Magnetic moments of V3Cr2C (P4132)

The starting structure is that of Mo3Re2C (P4132), with Mo replaced by V, and Re replaced by Cr.

VASP relaxed the atoms and the lattice in PBE, with PBE PAW potentials (C, V_pv, Cr_pv), a 520 eV cutoff, Gaussian smearing of 0.1 eV and 4×4×4 k-points along the computed cell's own vectors. The spins are collinear and spin–orbit coupling is left out, so no moment has an orbital part. An atom's moment is the part within a sphere round it, so the atoms' moments needn't add up to the cell's.

Computing times, on virtual CPUs of a shared server
Method | k-points | Work | Runs | Total CPU time
PBE (VASP) | 4×4×4 | 1 cell of 24 atoms, relaxed | 2 | 55 min
A total includes any relaxation, mostly from another method's geometry, and further runs for band edges, spin states, other properties or references, whose cells and meshes can differ.

A machine-learned potential finds that the relaxed structure, once disturbed, distorts and gains about 37 meV per atom or more. The PBE formation energy is against the pure elements, each relaxed by the same method, and has no fitted corrections. In a test on known compounds, such values lay typically 0.05 eV per atom from measured enthalpies, and over 0.18 in one case of ten. It doesn't show whether the crystal is stable against other compounds.

The crystal is cubic (P4132). Its 24-atom cell in JSON:
{"lattice_angstrom": [[6.5341, 0.0, 0.0], [0.0, 6.5341, 0.0], [0.0, 0.0, 6.5341]], "species": ["C", "C", "C", "C", "V", "V", "V", "V", "V", "V", "V", "V", "V", "V", "V", "V", "Cr", "Cr", "Cr", "Cr", "Cr", "Cr", "Cr", "Cr"], "fractional": [[0.875, 0.125, 0.625], [0.625, 0.875, 0.125], [0.125, 0.625, 0.875], [0.375, 0.375, 0.375], [0.7965, 0.9535, 0.375], [0.7035, 0.0465, 0.875], [0.2035, 0.4535, 0.125], [0.2965, 0.5465, 0.625], [0.9535, 0.375, 0.7965], [0.0465, 0.875, 0.7035], [0.4535, 0.125, 0.2035], [0.5465, 0.625, 0.2965], [0.375, 0.7965, 0.9535], [0.875, 0.7035, 0.0465], [0.125, 0.2035, 0.4535], [0.625, 0.2965, 0.5465], [0.1791, 0.8209, 0.3209], [0.3209, 0.1791, 0.8209], [0.8209, 0.3209, 0.1791], [0.6791, 0.6791, 0.6791], [0.5709, 0.4291, 0.9291], [0.4291, 0.9291, 0.5709], [0.9291, 0.5709, 0.4291], [0.0709, 0.0709, 0.0709]]}

Spin moments in μB, in the same order of atoms:
PBE: 0.00 0.00 0.00 0.00 0.00 0.00 0.00 0.00 0.00 0.00 0.00 0.00 0.00 0.00 0.00 0.00 0.00 0.00 0.00 0.00 0.00 0.00 0.00 0.00

Net spin moment of the 24-atom cell: PBE gives 0.00 μB
Formation energy: PBE gives −0.090 eV/atom
Volume: PBE gives 11.62 Å³ per atom

In PBE the state given has no atom with a moment of 0.1 μB or more, and no gap or one of under 0.1 eV. Its spins started with sizes of 2.5 μB on V and 3 μB on Cr. The crystal was relaxed from a start with parallel spins. No antiparallel start was tried, and one might keep its moments. The relaxation kept the symmetry of the atoms and their starting spins. Any distortions of under 0.02 Å were then averaged out.